Trigonal YTi6Sn4 from first principles

The starting structure is a calculated one from the Open Quantum Materials Database.

Structure relaxed by r2SCAN in our DFT code. Also run on that structure: the hybrid HSE06 (our DFT code). Relaxed separately: PBEsol (our DFT code) and the machine-learned potential PET-OMat-S.

Computing times, on virtual CPUs of a shared Intel Xeon server
Method | k-points | One run
r2SCAN (our DFT code) | 7×7×7 | 1.8 min on 1 CPU
r2SCAN (VASP) | 7×7×7 | not given
PBEsol (our DFT code) | 7×7×7 | 1.7 min on 1 CPU
HSE06 (our DFT code) | 7×7×7 | 96 s on 12 CPUs
HSE03 (our DFT code) | 7×7×7 | 88 s on 12 CPUs
PET-OMat-S | n/a | under 1 s on 1 CPU
One run is the wall time to compute the 11-atom cell from scratch, at fixed geometry with those k-points, plus any analysis of its bands, orbitals and charges, which differs between methods.

HSE06 tends to make a metal's bands too wide and its moments too large, so a GGA is often nearer to measurement. The density of states is a broadened average over interpolated bands, and can be 20% or more from the value at the Fermi level itself.

The crystal is trigonal (R-3m). Its primitive cell in fractional coordinates:
a, b, c = 5.766, 5.766, 8.302 Å; α, β, γ = 90°, 110.32°, 120°
Ti 0.7156 0.6031 0.3187
Ti 0.2844 0.3969 0.6813
Ti 0.7156 0.1125 0.3187
Ti 0.2844 0.8875 0.6813
Ti 0.2062 0.6031 0.3187
Ti 0.7938 0.3969 0.6813
Y 0 0 0
Sn 0.2539 0.127 0.3809
Sn 0.7461 0.873 0.6191
Sn 0.6648 0.3324 0.9972
Sn 0.3352 0.6676 0.0028

At 0 K, PBEsol finds no imaginary vibration at the zone centre.

Formation energy (eV/atom): r2SCAN gives −0.477, PBEsol gives −0.504, PET-OMat-S gives −0.445
Volume per atom (Å³): r2SCAN gives 19.91, PBEsol gives 19.31, PET-OMat-S gives 20.03
Bulk modulus (GPa): PBEsol gives 109, PET-OMat-S gives 95
Density of states within 0.4 eV of E_F (states/eV per atom): r2SCAN gives 1.13, HSE06 gives 0.83, PBEsol gives 1.20
Shear modulus (GPa): PBEsol gives 30, PET-OMat-S gives 38
Debye temperature from elasticity (K): PBEsol gives 264, PET-OMat-S gives 301

It has no band gap in r2SCAN, and the states at the Fermi level are mainly Ti d. It has none in HSE06 or HSE03 either.